Relaxed structures: Ti2NbAl5

In Ti2NbAl5, every Ti atom was replaced by Ta or W. Each began in the structure of Ti2NbAl5, and the atoms and the lattice relaxed within its symmetry.

Ti2NbAl5 (I4/mmm), relaxed in LDA (GPAW):
{"group": "I4/mmm", "cell": {"a": 3.881, "c": 16.236}, "sites": [["Al", "2b", 0, 0, 0.5], ["Al", "8g", 0, 0.5, 0.1276], ["Nb", "2a", 0, 0, 0], ["Ti", "4e", 0, 0, 0.2447]]}

Ti2NbAl5 (I4/mmm), relaxed in TM (VASP):
{"group": "I4/mmm", "cell": {"a": 3.92, "c": 16.349}, "sites": [["Al", "2b", 0, 0, 0.5], ["Al", "8g", 0, 0.5, 0.1271], ["Nb", "2a", 0, 0, 0], ["Ti", "4e", 0, 0, 0.2445]]}

Ti2NbAl5 (I4/mmm), relaxed in optB88-vdW (SIESTA):
{"group": "I4/mmm", "cell": {"a": 3.964, "c": 16.597}, "sites": [["Al", "2b", 0, 0, 0.5], ["Al", "8g", 0, 0.5, 0.1282], ["Nb", "2a", 0, 0, 0], ["Ti", "4e", 0, 0, 0.2448]]}

Ta2NbAl5 (I4/mmm), relaxed in PBEsol (VASP):
{"group": "I4/mmm", "cell": {"a": 3.915, "c": 16.764}, "sites": [["Al", "2b", 0, 0, 0.5], ["Al", "8g", 0, 0.5, 0.1255], ["Nb", "2a", 0, 0, 0], ["Ta", "4e", 0, 0, 0.2499]]}

Ta2NbAl5 (I4/mmm), relaxed in TM (VASP):
{"group": "I4/mmm", "cell": {"a": 3.925, "c": 16.667}, "sites": [["Al", "2b", 0, 0, 0.5], ["Al", "8g", 0, 0.5, 0.1253], ["Nb", "2a", 0, 0, 0], ["Ta", "4e", 0, 0, 0.2493]]}

Ta2NbAl5 (I4/mmm), relaxed in optB88-vdW (SIESTA):
{"group": "I4/mmm", "cell": {"a": 3.958, "c": 17.037}, "sites": [["Al", "2b", 0, 0, 0.5], ["Al", "8g", 0, 0.5, 0.1259], ["Nb", "2a", 0, 0, 0], ["Ta", "4e", 0, 0, 0.2501]]}

W2NbAl5 (I4/mmm), unstable to distortion according to a learned potential, relaxed in PBEsol (VASP):
{"group": "I4/mmm", "cell": {"a": 3.844, "c": 16.679}, "sites": [["Al", "2b", 0, 0, 0.5], ["Al", "8g", 0, 0.5, 0.1272], ["Nb", "2a", 0, 0, 0], ["W", "4e", 0, 0, 0.252]]}

W2NbAl5 (I4/mmm), unstable to distortion according to a learned potential, relaxed in LDA (GPAW):
{"group": "I4/mmm", "cell": {"a": 3.813, "c": 16.579}, "sites": [["Al", "2b", 0, 0, 0.5], ["Al", "8g", 0, 0.5, 0.1273], ["Nb", "2a", 0, 0, 0], ["W", "4e", 0, 0, 0.252]]}

W2NbAl5 (I4/mmm), unstable to distortion according to a learned potential, relaxed in TM (VASP):
{"group": "I4/mmm", "cell": {"a": 3.847, "c": 16.633}, "sites": [["Al", "2b", 0, 0, 0.5], ["Al", "8g", 0, 0.5, 0.1271], ["Nb", "2a", 0, 0, 0], ["W", "4e", 0, 0, 0.2518]]}

W2NbAl5 (I4/mmm), unstable to distortion according to a learned potential, relaxed in optB88-vdW (SIESTA):
{"group": "I4/mmm", "cell": {"a": 3.887, "c": 16.946}, "sites": [["Al", "2b", 0, 0, 0.5], ["Al", "8g", 0, 0.5, 0.1274], ["Nb", "2a", 0, 0, 0], ["W", "4e", 0, 0, 0.2523]]}

W2NbAl5 (I4/mmm), held on the lattice of Ti2NbAl5, relaxed in r2SCAN (VASP):
{"group": "I4/mmm", "cell": {"a": 3.93, "c": 16.413}, "sites": [["Al", "2b", 0, 0, 0.5], ["Al", "8g", 0, 0.5, 0.1273], ["Nb", "2a", 0, 0, 0], ["W", "4e", 0, 0, 0.2511]]}

W2NbAl5 (I4/mmm), held on the lattice of Ti2NbAl5, relaxed in PBEsol (VASP):
{"group": "I4/mmm", "cell": {"a": 3.913, "c": 16.375}, "sites": [["Al", "2b", 0, 0, 0.5], ["Al", "8g", 0, 0.5, 0.1276], ["Nb", "2a", 0, 0, 0], ["W", "4e", 0, 0, 0.2509]]}

W2NbAl5 (I4/mmm), held on the lattice of Ti2NbAl5, relaxed in optB88-vdW (SIESTA):
{"group": "I4/mmm", "cell": {"a": 3.964, "c": 16.595}, "sites": [["Al", "2b", 0, 0, 0.5], ["Al", "8g", 0, 0.5, 0.1279], ["Nb", "2a", 0, 0, 0], ["W", "4e", 0, 0, 0.2511]]}
